Relaxed structures: LaInTe2

In LaInTe2, a fraction x of the La atoms was replaced by Al. Every composition used one cell of 12 atoms with 3 of these sites, and the atoms and the lattice relaxed.

LaInTe2 (R3m), relaxed in PBEsol (our DFT code):
{"group": "R3m", "cell": {"a": 4.531, "c": 24.184}, "sites": [["In", "3a", 0, 0, 0.8305], ["La", "3a", 0, 0, 0.9994], ["Te", "3a", 0, 0, 0.4101], ["Te", "3a", 0, 0, 0.5913]]}

La2AlIn3Te6 (Cm), relaxed in LDA (CP2K):
{"group": "Cm", "cell": {"a": 7.755, "b": 13.425, "c": 7.862, "beta": 109.68}, "sites": [["Al", "2a", 0.0098, 0, 0.0168], ["In", "2a", 0.3143, 0.5, 0.48], ["In", "4b", 0.3344, 0.1702, 0.4925], ["La", "4b", 0.4913, 0.1682, 0.9745], ["Te", "2a", 0.1434, 0.5, 0.7939], ["Te", "2a", 0.381, 0, 0.2296], ["Te", "4b", 0.0717, 0.1427, 0.782], ["Te", "4b", 0.4253, 0.3408, 0.2318]]}

LaAl2In3Te6 (Cm), relaxed in r2SCAN (VASP):
{"group": "Cm", "cell": {"a": 7.45, "b": 13.247, "c": 8.175, "beta": 108.93}, "sites": [["Al", "4b", 0.1554, 0.1565, 0.9958], ["In", "2a", 0.3246, 0.5, 0.5188], ["In", "4b", 0.3441, 0.1672, 0.5169], ["La", "2a", 0.1853, 0.5, 0.0546], ["Te", "2a", 0.1345, 0, 0.2097], ["Te", "2a", 0.244, 0, 0.7815], ["Te", "4b", 0.0308, 0.3006, 0.1867], ["Te", "4b", 0.2786, 0.3379, 0.7775]]}

LaAl2In3Te6 (Cm), relaxed in LDA (CP2K):
{"group": "Cm", "cell": {"a": 7.343, "b": 12.826, "c": 7.879, "beta": 108.63}, "sites": [["Al", "4b", 0.1606, 0.1645, 0.987], ["In", "2a", 0.3266, 0.5, 0.5141], ["In", "4b", 0.3415, 0.1643, 0.5102], ["La", "2a", 0.1838, 0.5, 0.0592], ["Te", "2a", 0.1306, 0, 0.2071], ["Te", "2a", 0.2434, 0, 0.7753], ["Te", "4b", 0.0397, 0.3007, 0.2061], ["Te", "4b", 0.269, 0.3318, 0.778]]}

AlInTe2 (Cm), relaxed in PBEsol (our DFT code):
{"group": "Cm", "cell": {"a": 7.046, "b": 4.058, "c": 7.985, "beta": 107.11}, "sites": [["Al", "2a", 0.4995, 0.5, 0.9987], ["In", "2a", 0.1673, 0, 0.5013], ["Te", "2a", 0.0994, 0.5, 0.7983], ["Te", "2a", 0.4025, 0, 0.2077]]}

AlInTe2 (Cm), relaxed in r2SCAN (VASP):
{"group": "Cm", "cell": {"a": 7.123, "b": 4.108, "c": 8.192, "beta": 106.87}, "sites": [["Al", "2a", 0.0006, 0, 0.0012], ["In", "2a", 0.334, 0.5, 0.5028], ["Te", "2a", 0.0988, 0.5, 0.7969], ["Te", "2a", 0.398, 0, 0.193]]}

AlInTe2 (Cm), relaxed in LDA (CP2K):
{"group": "Cm", "cell": {"a": 7.019, "b": 4.044, "c": 7.918, "beta": 107.17}, "sites": [["Al", "2a", 0.0006, 0, 0.0017], ["In", "2a", 0.3325, 0.5, 0.498], ["Te", "2a", 0.0972, 0.5, 0.7911], ["Te", "2a", 0.401, 0, 0.2031]]}
